Relaxed structures: Li2AcBS4

Films of Li2AcBS4 with (100) faces were cut to different thicknesses. Each has the bulk's composition, and bare surfaces. Indices refer to the conventional cell of the ordered crystal (I-42m). The in-plane lattice was held at the bulk's, and all atoms relaxed.

Li2AcBS4 (I-42m), relaxed in PBEsol:
{"group": "I-42m", "cell": {"a": 6.317, "c": 7.364}, "sites": [["Ac", "2a", 0, 0, 0], ["B", "2b", 0, 0, 0.5], ["Li", "4d", 0, 0.5, 0.25], ["S", "8i", 0.1798, 0.1798, 0.3526]]}

Li2AcBS4 (I-42m), relaxed in r2SCAN+D3(BJ)-ATM:
{"group": "I-42m", "cell": {"a": 6.327, "c": 7.457}, "sites": [["Ac", "2a", 0, 0, 0], ["B", "2b", 0, 0, 0.5], ["Li", "4d", 0, 0.5, 0.25], ["S", "8i", 0.1795, 0.1795, 0.3533]]}

The (100) surface of Li2AcBS4 (I-42m), 6.3 Å film, relaxed in HSE06:
16
Lattice="6.3334 0 0 0 7.4926 0 0 0 18.4287" pbc="T T F"
S 4.056 1.313 6.339
S 2.278 6.18 6.339
B 3.167 0 7.413
Ac 3.167 3.746 7.607
Li 5.809 1.356 7.838
Li 0.525 6.136 7.838
S 1.834 0.964 8.594
S 4.499 6.529 8.594
S 5.001 2.783 9.835
S 1.333 4.71 9.835
Li 2.642 2.39 10.591
Li 3.691 5.103 10.591
Ac 0 0 10.822
B 0 3.746 11.016
S 0.889 2.433 12.09
S 5.444 5.059 12.09

The (100) surface of Li2AcBS4 (I-42m), 6.3 Å film, relaxed in PBEsol:
16
Lattice="6.3167 0 0 0 7.3633 0 0 0 18.4287" pbc="T T F"
S 4.057 1.293 6.327
S 2.26 6.07 6.327
B 3.158 0 7.41
Ac 3.158 3.682 7.624
Li 5.801 1.346 7.839
Li 0.516 6.017 7.839
S 1.831 0.957 8.599
S 4.485 6.406 8.599
S 4.99 2.724 9.83
S 1.327 4.639 9.83
Li 2.642 2.336 10.589
Li 3.675 5.028 10.589
Ac 0 0 10.804
B 0 3.682 11.019
S 0.898 2.388 12.102
S 5.418 4.975 12.102

The (100) surface of Li2AcBS4 (I-42m), 6.3 Å film, relaxed in r2SCAN:
16
Lattice="6.3601 0 0 0 7.5085 0 0 0 18.4287" pbc="T T F"
S 4.071 1.315 6.32
S 2.289 6.194 6.32
B 3.18 0 7.391
Ac 3.18 3.754 7.597
Li 5.823 1.354 7.838
Li 0.537 6.155 7.838
S 1.834 0.966 8.591
S 4.526 6.543 8.591
S 5.014 2.788 9.838
S 1.346 4.72 9.838
Li 2.643 2.4 10.59
Li 3.717 5.108 10.59
Ac 0 0 10.832
B 0 3.754 11.038
S 0.891 2.439 12.109
S 5.469 5.069 12.109

The (100) surface of Li2AcBS4 (I-42m), 6.3 Å film, relaxed in r2SCAN+D3(BJ)-ATM:
16
Lattice="6.3273 0 0 0 7.4567 0 0 0 18.4287" pbc="T T F"
S 4.07 1.301 6.318
S 2.258 6.155 6.318
B 3.164 0 7.391
Ac 3.164 3.728 7.594
Li 5.804 1.349 7.847
Li 0.523 6.108 7.847
S 1.827 0.969 8.592
S 4.5 6.487 8.592
S 4.991 2.759 9.837
S 1.337 4.698 9.837
Li 2.64 2.379 10.582
Li 3.687 5.077 10.582
Ac 0 0 10.834
B 0 3.728 11.038
S 0.906 2.427 12.111
S 5.421 5.03 12.111

The (100) surface of Li2AcBS4 (I-42m), 9.5 Å film, relaxed in HSE06:
24
Lattice="6.3334 0 0 0 7.4926 0 0 0 21.5866" pbc="T T F"
S 4.06 1.324 6.355
S 2.273 6.168 6.355
B 3.167 0 7.423
Li 5.94 1.385 7.706
Ac 3.167 3.746 7.701
Li 0.393 6.107 7.706
S 1.888 0.979 8.61
S 4.446 6.514 8.61
S 5.181 2.647 9.681
S 1.152 4.846 9.681
Ac 0 0 10.793
Li 3.167 1.77 10.793
B 0 3.746 10.793
Li 3.167 5.723 10.793
S 1.152 2.647 11.905
S 5.181 4.846 11.905
S 4.446 0.979 12.977
S 1.888 6.514 12.977
Li 0.393 1.385 13.881
Ac 3.167 3.746 13.885
Li 5.94 6.107 13.881
B 3.167 0 14.164
S 2.273 1.324 15.231
S 4.06 6.168 15.231

The (100) surface of Li2AcBS4 (I-42m), 9.5 Å film, relaxed in PBEsol:
24
Lattice="6.3167 0 0 0 7.3633 0 0 0 21.5866" pbc="T T F"
S 4.056 1.306 6.352
S 2.261 6.057 6.352
B 3.158 0 7.43
Li 5.93 1.368 7.711
Ac 3.158 3.682 7.722
Li 0.386 5.995 7.711
S 1.88 0.967 8.626
S 4.436 6.397 8.626
S 5.161 2.596 9.675
S 1.155 4.767 9.675
Ac 0 0 10.793
Li 3.158 1.725 10.793
B 0 3.682 10.793
Li 3.158 5.639 10.793
S 1.155 2.596 11.912
S 5.161 4.767 11.912
S 4.436 0.967 12.96
S 1.88 6.397 12.96
Li 0.386 1.368 13.875
Ac 3.158 3.682 13.865
Li 5.93 5.995 13.875
B 3.158 0 14.156
S 2.261 1.306 15.234
S 4.056 6.057 15.234

The (100) surface of Li2AcBS4 (I-42m), 9.5 Å film, relaxed in r2SCAN:
24
Lattice="6.3601 0 0 0 7.5085 0 0 0 21.5866" pbc="T T F"
S 4.077 1.326 6.332
S 2.283 6.183 6.332
B 3.18 0 7.399
Li 5.963 1.389 7.693
Ac 3.18 3.754 7.687
Li 0.397 6.119 7.693
S 1.891 0.98 8.603
S 4.469 6.528 8.603
S 5.2 2.654 9.674
S 1.16 4.854 9.674
Ac 0 0 10.793
Li 3.18 1.774 10.793
B 0 3.754 10.793
Li 3.18 5.735 10.793
S 1.16 2.654 11.913
S 5.2 4.854 11.913
S 4.469 0.98 12.984
S 1.891 6.528 12.984
Li 0.397 1.389 13.893
Ac 3.18 3.754 13.9
Li 5.963 6.119 13.893
B 3.18 0 14.187
S 2.283 1.326 15.255
S 4.077 6.183 15.255

The (100) surface of Li2AcBS4 (I-42m), 9.5 Å film, relaxed in r2SCAN+D3(BJ)-ATM:
24
Lattice="6.3273 0 0 0 7.4567 0 0 0 21.5866" pbc="T T F"
S 4.073 1.311 6.337
S 2.254 6.145 6.337
B 3.164 0 7.407
Li 5.945 1.386 7.705
Ac 3.164 3.728 7.692
Li 0.382 6.071 7.705
S 1.885 0.982 8.614
S 4.442 6.474 8.614
S 5.169 2.634 9.675
S 1.159 4.823 9.675
Ac 0 0 10.793
Li 3.164 1.763 10.793
B 0 3.728 10.793
Li 3.164 5.694 10.793
S 1.159 2.634 11.911
S 5.169 4.823 11.911
S 4.442 0.982 12.973
S 1.885 6.474 12.973
Li 0.382 1.386 13.881
Ac 3.164 3.728 13.895
Li 5.945 6.071 13.881
B 3.164 0 14.18
S 2.254 1.311 15.25
S 4.073 6.145 15.25

The (100) surface of Li2AcBS4 (I-42m), 12.6 Å film, relaxed in HSE06:
32
Lattice="6.3334 0 0 0 7.4926 0 0 0 24.7445" pbc="T T F"
S 4.057 1.32 6.364
S 2.276 6.173 6.364
B 3.167 0 7.436
Li 5.92 1.371 7.738
Ac 3.167 3.746 7.688
Li 0.413 6.122 7.738
S 1.873 0.974 8.621
S 4.46 6.519 8.621
S 5.169 2.66 9.683
S 1.165 4.832 9.683
Li 3.1 1.81 10.727
Li 3.233 5.683 10.727
B 0 3.746 10.796
Ac 0 0 10.851
S 1.105 2.633 11.928
S 5.228 4.86 11.928
S 4.272 1.113 12.816
S 2.062 6.379 12.816
B 3.167 0 13.949
Ac 3.167 3.746 13.893
Li 6.267 1.936 14.018
Li 0.066 5.556 14.018
S 2.002 1.086 15.062
S 4.331 6.407 15.062
S 5.04 2.773 16.124
S 1.293 4.72 16.124
Li 2.754 2.375 17.006
Li 3.58 5.117 17.006
Ac 0 0 17.056
B 0 3.746 17.308
S 0.891 2.426 18.38
S 5.443 5.066 18.38

The (100) surface of Li2AcBS4 (I-42m), 12.6 Å film, relaxed in PBEsol:
32
Lattice="6.3167 0 0 0 7.3633 0 0 0 24.7445" pbc="T T F"
S 4.054 1.302 6.363
S 2.262 6.062 6.363
B 3.158 0 7.445
Li 5.912 1.355 7.745
Ac 3.158 3.682 7.714
Li 0.405 6.008 7.745
S 1.866 0.964 8.637
S 4.451 6.4 8.637
S 5.151 2.609 9.685
S 1.166 4.755 9.685
Li 3.091 1.772 10.731
Li 3.226 5.591 10.731
B 0 3.682 10.806
Ac 0 0 10.851
S 1.113 2.584 11.944
S 5.204 4.78 11.944
S 4.271 1.098 12.801
S 2.046 6.265 12.801
B 3.158 0 13.939
Ac 3.158 3.682 13.893
Li 6.249 1.91 14.013
Li 0.068 5.454 14.013
S 1.992 1.073 15.06
S 4.324 6.29 15.06
S 5.024 2.718 16.108
S 1.293 4.645 16.108
Ac 0 0 17.03
Li 2.754 2.326 16.999
Li 3.563 5.037 16.999
B 0 3.682 17.299
S 0.896 2.38 18.381
S 5.421 4.983 18.381

The (100) surface of Li2AcBS4 (I-42m), 12.6 Å film, relaxed in r2SCAN:
32
Lattice="6.3601 0 0 0 7.5085 0 0 0 24.7445" pbc="T T F"
S 4.073 1.322 6.334
S 2.287 6.187 6.334
B 3.18 0 7.405
Li 5.941 1.373 7.72
Ac 3.18 3.754 7.667
Li 0.419 6.135 7.72
S 1.876 0.975 8.607
S 4.484 6.533 8.607
S 5.186 2.669 9.669
S 1.174 4.839 9.669
Li 3.112 1.814 10.718
Li 3.248 5.695 10.718
Ac 0 0 10.846
B 0 3.754 10.79
S 1.111 2.639 11.93
S 5.249 4.869 11.93
S 4.291 1.115 12.815
S 2.069 6.393 12.815
Ac 3.18 3.754 13.898
B 3.18 0 13.954
Li 6.292 1.941 14.026
Li 0.068 5.568 14.026
S 2.006 1.085 15.075
S 4.354 6.423 15.075
S 5.056 2.779 16.138
S 1.304 4.729 16.138
Li 2.761 2.381 17.024
Li 3.599 5.128 17.024
Ac 0 0 17.078
B 0 3.754 17.339
S 0.893 2.433 18.411
S 5.467 5.076 18.411

The (100) surface of Li2AcBS4 (I-42m), 12.6 Å film, relaxed in r2SCAN+D3(BJ)-ATM:
32
Lattice="6.3273 0 0 0 7.4567 0 0 0 24.7445" pbc="T T F"
S 4.07 1.307 6.345
S 2.258 6.149 6.345
B 3.164 0 7.419
Li 5.922 1.369 7.74
Ac 3.164 3.728 7.679
Li 0.405 6.088 7.74
S 1.87 0.977 8.624
S 4.458 6.48 8.624
S 5.155 2.649 9.679
S 1.172 4.808 9.679
Li 3.095 1.802 10.724
Li 3.232 5.654 10.724
B 0 3.728 10.798
Ac 0 0 10.853
S 1.11 2.619 11.937
S 5.217 4.837 11.937
S 4.274 1.109 12.807
S 2.054 6.348 12.807
B 3.164 0 13.946
Ac 3.164 3.728 13.891
Li 6.259 1.926 14.02
Li 0.068 5.531 14.02
S 1.992 1.079 15.065
S 4.336 6.377 15.065
S 5.033 2.751 16.12
S 1.294 4.705 16.12
Li 2.759 2.359 17.004
Li 3.569 5.097 17.004
Ac 0 0 17.066
B 0 3.728 17.326
S 0.906 2.421 18.399
S 5.421 5.036 18.399

The (100) surface of Li2AcBS4 (I-42m), 15.8 Å film, relaxed in HSE06:
40
Lattice="6.3334 0 0 0 7.4926 0 0 0 27.9023" pbc="T T F"
S 4.058 1.321 6.358
S 2.276 6.171 6.358
B 3.167 0 7.429
Li 5.927 1.375 7.723
Ac 3.167 3.746 7.687
Li 0.406 6.117 7.723
S 1.876 0.975 8.612
S 4.458 6.517 8.612
S 5.176 2.655 9.677
S 1.157 4.837 9.677
Li 3.113 1.813 10.733
Li 3.22 5.679 10.733
Ac 0 0 10.832
B 0 3.746 10.794
S 1.127 2.641 11.918
S 5.206 4.851 11.918
S 4.283 1.104 12.817
S 2.051 6.389 12.817
B 3.167 0 13.951
Li 0 1.879 13.951
Ac 3.167 3.746 13.951
Li 0 5.613 13.951
S 2.051 1.104 15.085
S 4.283 6.389 15.085
S 5.206 2.641 15.984
S 1.127 4.851 15.984
Ac 0 0 17.07
B 0 3.746 17.108
Li 3.22 1.813 17.169
Li 3.113 5.679 17.169
S 1.157 2.655 18.225
S 5.176 4.837 18.225
S 4.458 0.975 19.29
S 1.876 6.517 19.29
Li 0.406 1.375 20.179
Ac 3.167 3.746 20.215
Li 5.927 6.117 20.179
B 3.167 0 20.474
S 2.276 1.321 21.545
S 4.058 6.171 21.545

The (100) surface of Li2AcBS4 (I-42m), 15.8 Å film, relaxed in PBEsol:
40
Lattice="6.3167 0 0 0 7.3633 0 0 0 27.9023" pbc="T T F"
S 4.054 1.304 6.362
S 2.263 6.06 6.362
B 3.158 0 7.443
Li 5.918 1.358 7.736
Ac 3.158 3.682 7.717
Li 0.399 6.005 7.736
S 1.868 0.964 8.633
S 4.449 6.399 8.633
S 5.158 2.604 9.683
S 1.159 4.76 9.683
Li 3.103 1.772 10.739
Li 3.214 5.591 10.739
Ac 0 0 10.839
B 0 3.682 10.808
S 1.136 2.592 11.935
S 5.181 4.772 11.935
S 4.28 1.089 12.809
S 2.037 6.275 12.809
B 3.158 0 13.951
Li 0 1.844 13.951
Ac 3.158 3.682 13.951
Li 0 5.519 13.951
S 2.037 1.089 15.093
S 4.28 6.275 15.093
S 5.181 2.592 15.967
S 1.136 4.772 15.967
Ac 0 0 17.063
B 0 3.682 17.094
Li 3.214 1.772 17.163
Li 3.103 5.591 17.163
S 1.159 2.604 18.219
S 5.158 4.76 18.219
S 4.449 0.964 19.269
S 1.868 6.399 19.269
Li 0.399 1.358 20.166
Ac 3.158 3.682 20.185
Li 5.918 6.005 20.166
B 3.158 0 20.46
S 2.263 1.304 21.541
S 4.054 6.06 21.541

The (100) surface of Li2AcBS4 (I-42m), 15.8 Å film, relaxed in r2SCAN:
40
Lattice="6.3601 0 0 0 7.5085 0 0 0 27.9023" pbc="T T F"
S 4.074 1.323 6.321
S 2.286 6.185 6.321
B 3.18 0 7.391
Li 5.949 1.378 7.698
Ac 3.18 3.754 7.659
Li 0.411 6.13 7.698
S 1.879 0.977 8.592
S 4.481 6.532 8.592
S 5.194 2.664 9.657
S 1.166 4.845 9.657
Li 3.125 1.817 10.718
Li 3.235 5.692 10.718
Ac 0 0 10.82
B 0 3.754 10.782
S 1.134 2.648 11.913
S 5.226 4.861 11.913
S 4.304 1.104 12.81
S 2.056 6.404 12.81
B 3.18 0 13.951
Li 0 1.883 13.951
Ac 3.18 3.754 13.951
Li 0 5.625 13.951
S 2.056 1.104 15.093
S 4.304 6.404 15.093
S 5.226 2.648 15.989
S 1.134 4.861 15.989
Ac 0 0 17.083
B 0 3.754 17.12
Li 3.235 1.817 17.184
Li 3.125 5.692 17.184
S 1.166 2.664 18.245
S 5.194 4.845 18.245
S 4.481 0.977 19.311
S 1.879 6.532 19.311
Li 0.411 1.378 20.204
Ac 3.18 3.754 20.243
Li 5.949 6.13 20.204
B 3.18 0 20.511
S 2.286 1.323 21.582
S 4.074 6.185 21.582

The (100) surface of Li2AcBS4 (I-42m), 15.8 Å film, relaxed in r2SCAN+D3(BJ)-ATM:
40
Lattice="6.3273 0 0 0 7.4567 0 0 0 27.9023" pbc="T T F"
S 4.07 1.309 6.34
S 2.257 6.148 6.34
B 3.164 0 7.413
Li 5.93 1.374 7.726
Ac 3.164 3.728 7.679
Li 0.398 6.083 7.726
S 1.872 0.979 8.617
S 4.455 6.478 8.617
S 5.163 2.644 9.675
S 1.164 4.813 9.675
Li 3.108 1.804 10.731
Li 3.219 5.652 10.731
Ac 0 0 10.836
B 0 3.728 10.797
S 1.133 2.628 11.927
S 5.194 4.829 11.927
S 4.286 1.098 12.811
S 2.042 6.358 12.811
B 3.164 0 13.951
Li 0 1.87 13.951
Ac 3.164 3.728 13.951
Li 0 5.587 13.951
S 2.042 1.098 15.092
S 4.286 6.358 15.092
S 5.194 2.628 15.975
S 1.133 4.829 15.975
Ac 0 0 17.067
B 0 3.728 17.105
Li 3.219 1.804 17.171
Li 3.108 5.652 17.171
S 1.164 2.644 18.228
S 5.163 4.813 18.228
S 4.455 0.979 19.285
S 1.872 6.478 19.285
Li 0.398 1.374 20.176
Ac 3.164 3.728 20.223
Li 5.93 6.083 20.176
B 3.164 0 20.489
S 2.257 1.309 21.562
S 4.07 6.148 21.562
